Relaxed structures: AlCNi3

Biaxial strain was applied to AlCNi3 in the (001) plane. Positive strain is tensile. The atoms and the rest of the lattice relaxed, so that the only stress is the imposed one.

AlCNi3 (Pm-3m), -0.75% biaxial strain in the (001) plane, relaxed in PBE (GPAW):
{"group": "P4/mmm", "cell": {"a": 3.745, "c": 3.792}, "sites": [["Al", "1a", 0, 0, 0], ["C", "1d", 0.5, 0.5, 0.5], ["Ni", "1c", 0.5, 0.5, 0], ["Ni", "2e", 0, 0.5, 0.5]]}

AlCNi3 (Pm-3m), -1.5% biaxial strain in the (001) plane, relaxed in PBE (GPAW):
{"group": "P4/mmm", "cell": {"a": 3.717, "c": 3.81}, "sites": [["Al", "1a", 0, 0, 0], ["C", "1d", 0.5, 0.5, 0.5], ["Ni", "1c", 0.5, 0.5, 0], ["Ni", "2e", 0, 0.5, 0.5]]}

AlCNi3 (Pm-3m), -2.25% biaxial strain in the (001) plane, relaxed in PBE (GPAW):
{"group": "P4/mmm", "cell": {"a": 3.688, "c": 3.83}, "sites": [["Al", "1a", 0, 0, 0], ["C", "1d", 0.5, 0.5, 0.5], ["Ni", "1c", 0.5, 0.5, 0], ["Ni", "2e", 0, 0.5, 0.5]]}

AlCNi3 (Pm-3m), -2.25% biaxial strain in the (001) plane, other dimensions held, relaxed in PBE (GPAW):
{"group": "P4/mmm", "cell": {"a": 3.688, "c": 3.773}, "sites": [["Al", "1a", 0, 0, 0], ["C", "1d", 0.5, 0.5, 0.5], ["Ni", "1c", 0.5, 0.5, 0], ["Ni", "2e", 0, 0.5, 0.5]]}
